Relaxed structures: SrLaPt2P2

In SrLaPt2P2, every Pt atom was replaced by Pd, Ir or Au. Each began in the structure of SrLaPt2P2, and the atoms and the lattice relaxed within its symmetry.

SrLaPt2P2 (P-3m1), relaxed in vdW-DF3-opt2 (Quantum ESPRESSO):
{"group": "P-3m1", "cell": {"a": 4.179, "c": 8.477}, "sites": [["La", "1b", 0, 0, 0.5], ["P", "2d", "1/3", "2/3", 0.7388], ["Pt", "2d", "1/3", "2/3", 0.2543], ["Sr", "1a", 0, 0, 0]]}

SrLaPt2P2 (P-3m1), relaxed in HSE06 (our DFT code):
{"group": "P-3m1", "cell": {"a": 4.167, "c": 8.564}, "sites": [["La", "1b", 0, 0, 0.5], ["P", "2d", "1/3", "2/3", 0.7389], ["Pt", "2d", "1/3", "2/3", 0.2567], ["Sr", "1a", 0, 0, 0]]}

SrLaPt2P2 (P-3m1), relaxed in vdW-DF-cx (SIESTA):
{"group": "P-3m1", "cell": {"a": 4.181, "c": 8.462}, "sites": [["La", "1b", 0, 0, 0.5], ["P", "2d", "1/3", "2/3", 0.7396], ["Pt", "2d", "1/3", "2/3", 0.2546], ["Sr", "1a", 0, 0, 0]]}

SrLaPd2P2 (P-3m1), relaxed in PBEsol (our DFT code):
{"group": "P-3m1", "cell": {"a": 4.166, "c": 8.353}, "sites": [["La", "1b", 0, 0, 0.5], ["P", "2d", "1/3", "2/3", 0.7366], ["Pd", "2d", "1/3", "2/3", 0.2542], ["Sr", "1a", 0, 0, 0]]}

SrLaPd2P2 (P-3m1), relaxed in vdW-DF3-opt2 (Quantum ESPRESSO):
{"group": "P-3m1", "cell": {"a": 4.21, "c": 8.343}, "sites": [["La", "1b", 0, 0, 0.5], ["P", "2d", "1/3", "2/3", 0.7372], ["Pd", "2d", "1/3", "2/3", 0.2531], ["Sr", "1a", 0, 0, 0]]}

SrLaPd2P2 (P-3m1), relaxed in HSE06 (our DFT code):
{"group": "P-3m1", "cell": {"a": 4.207, "c": 8.402}, "sites": [["La", "1b", 0, 0, 0.5], ["P", "2d", "1/3", "2/3", 0.7368], ["Pd", "2d", "1/3", "2/3", 0.2548], ["Sr", "1a", 0, 0, 0]]}

SrLaIr2P2 (P-3m1), relaxed in PBEsol (our DFT code):
{"group": "P-3m1", "cell": {"a": 4.019, "c": 8.881}, "sites": [["Ir", "2d", "1/3", "2/3", 0.2648], ["La", "1b", 0, 0, 0.5], ["P", "2d", "1/3", "2/3", 0.7508], ["Sr", "1a", 0, 0, 0]]}

SrLaIr2P2 (P-3m1), relaxed in vdW-DF3-opt2 (Quantum ESPRESSO):
{"group": "P-3m1", "cell": {"a": 4.056, "c": 8.871}, "sites": [["Ir", "2d", "1/3", "2/3", 0.2644], ["La", "1b", 0, 0, 0.5], ["P", "2d", "1/3", "2/3", 0.752], ["Sr", "1a", 0, 0, 0]]}

SrLaIr2P2 (P-3m1), relaxed in HSE06 (our DFT code):
{"group": "P-3m1", "cell": {"a": 4.021, "c": 9.05}, "sites": [["Ir", "2d", "1/3", "2/3", 0.2645], ["La", "1b", 0, 0, 0.5], ["P", "2d", "1/3", "2/3", 0.7496], ["Sr", "1a", 0, 0, 0]]}

SrLaAu2P2 (P-3m1), relaxed in vdW-DF3-opt2 (Quantum ESPRESSO):
{"group": "P-3m1", "cell": {"a": 4.305, "c": 8.45}, "sites": [["Au", "2d", "1/3", "2/3", 0.2628], ["La", "1b", 0, 0, 0.5], ["P", "2d", "1/3", "2/3", 0.7488], ["Sr", "1a", 0, 0, 0]]}

SrLaAu2P2 (P-3m1), relaxed in HSE06 (our DFT code):
{"group": "P-3m1", "cell": {"a": 4.285, "c": 8.584}, "sites": [["Au", "2d", "1/3", "2/3", 0.2615], ["La", "1b", 0, 0, 0.5], ["P", "2d", "1/3", "2/3", 0.7439], ["Sr", "1a", 0, 0, 0]]}

SrLaAu2P2 (P-3m1), relaxed in vdW-DF-cx (SIESTA):
{"group": "P-3m1", "cell": {"a": 4.317, "c": 8.396}, "sites": [["Au", "2d", "1/3", "2/3", 0.2645], ["La", "1b", 0, 0, 0.5], ["P", "2d", "1/3", "2/3", 0.7512], ["Sr", "1a", 0, 0, 0]]}

SrLaAu2P2 (P-3m1), held on the lattice of SrLaPt2P2, relaxed in r2SCAN (our DFT code):
{"group": "P-3m1", "cell": {"a": 4.173, "c": 8.595}, "sites": [["Au", "2d", "1/3", "2/3", 0.259], ["La", "1b", 0, 0, 0.5], ["P", "2d", "1/3", "2/3", 0.7478], ["Sr", "1a", 0, 0, 0]]}

SrLaAu2P2 (P-3m1), held on the lattice of SrLaPt2P2, relaxed in PBEsol (our DFT code):
{"group": "P-3m1", "cell": {"a": 4.14, "c": 8.49}, "sites": [["Au", "2d", "1/3", "2/3", 0.2543], ["La", "1b", 0, 0, 0.5], ["P", "2d", "1/3", "2/3", 0.7396], ["Sr", "1a", 0, 0, 0]]}

SrLaAu2P2 (P-3m1), held on the lattice of SrLaPt2P2, relaxed in vdW-DF3-opt2 (Quantum ESPRESSO):
{"group": "P-3m1", "cell": {"a": 4.179, "c": 8.476}, "sites": [["Au", "2d", "1/3", "2/3", 0.2574], ["La", "1b", 0, 0, 0.5], ["P", "2d", "1/3", "2/3", 0.7467], ["Sr", "1a", 0, 0, 0]]}

SrLaAu2P2 (P-3m1), held on the lattice of SrLaPt2P2, relaxed in HSE06 (our DFT code):
{"group": "P-3m1", "cell": {"a": 4.166, "c": 8.565}, "sites": [["Au", "2d", "1/3", "2/3", 0.2568], ["La", "1b", 0, 0, 0.5], ["P", "2d", "1/3", "2/3", 0.7431], ["Sr", "1a", 0, 0, 0]]}
